HfZrMoRh (F-43m)

This crystal was built from HfZrMoIr (F-43m) by replacing Ir by Rh.

How was it computed?
Structure relaxed by r2SCAN in our DFT code. Relaxed separately: the hybrid HSE06 (our DFT code).

Computing times, on virtual CPUs of a shared AMD EPYC server
Method | k-points | One run
r2SCAN (our DFT code) | 10×10×10 | 31 s on 1 CPU
r2SCAN+rVV10 (our DFT code) | 10×10×10 | 26 s on 1 CPU
HSE06 (our DFT code) | 8×8×8 | 48 s on 4 CPUs
RPA@r2SCAN (VASP) | n/a | not given
One run is the wall time to compute the 4-atom cell from scratch, at fixed geometry with those k-points, plus any analysis of its bands, orbitals and charges, which differs between methods. The RPA's time for a cell covers about twenty starts of its program, on the primitive cell and several k-meshes, which count as one run.

The plasma energy is the unscreened one, from the bands' slopes on the Fermi surface, which was sampled on a fine grid of its own, and not on the k-mesh. It is not the plasmon's energy, which is shifted by transitions between bands. Among metals that have been measured, Drude fits to optical data mostly come within 10% of such values for simple and noble metals. They are up to about 40% lower for transition metals and their compounds, and lower still for strongly correlated ones. Spin-orbit coupling can matter with Hf: in tests on metals with 5d elements, it lowered the plasma energy by 5% typically and 17% at most. The resistivity is only the part that phonons cause in a perfect, ordered crystal, by the Boltzmann equation with harmonic phonons and no thermal expansion. In tests, half of 74 compounds measured 1.1 to 2 times r2SCAN's value, or 1.2 to 2.1 times PBEsol's, in part from their defects. A quarter measured more, carbides often several times as much, and a few about a third less than was computed. Spin-orbit coupling is left out, and can matter with Hf: in tests with Ta, W, Re, Ir and Pt, leaving it out put the resistivity 4 to 36% low. HSE06 tends to make a metal's bands too wide and its moments too large, so a GGA is often nearer to measurement.

Where are the atoms?
data_HfZrMoRh
_symmetry_space_group_name_H-M 'F-43m'
_symmetry_Int_Tables_number 216
_cell_length_a 6.559
_cell_length_b 6.559
_cell_length_c 6.559
_cell_angle_alpha 90
_cell_angle_beta 90
_cell_angle_gamma 90
loop_
_atom_site_label
_atom_site_fract_x
_atom_site_fract_y
_atom_site_fract_z
Zr1 0 0 0.5
Mo1 0.25 0.25 0.25
Hf1 0 0 0
Rh1 0.25 0.25 0.75

What does the calculation predict?
Method | Formation energy (eV/atom) | Volume per atom (Å³) | Resistivity from phonons at 300 K (mean over directions), in μΩ cm | Drude plasma energy (mean over directions), in eV
r2SCAN | −0.494 | 17.64 | 11.9 | 5.33
HSE06 | −0.558 | 17.53 | n/a | n/a

It has no band gap in r2SCAN. It has none in HSE06 either. PBEsol in our DFT code disagrees on the resistivity from phonons at 300 K (mean over directions), giving 16.5 μΩ cm.

What is known of its stability?
At 0 K, r2SCAN finds no imaginary vibration in a supercell of 256 atoms. The RPA's numerical error is about 5 meV per atom in a crystal with a clear gap and 15 in one without, or at times three times that, so it doesn't resolve smaller differences. In RPA@r2SCAN (VASP), at the r2SCAN geometry, this crystal's formation energy from the elements is −0.471 eV/atom.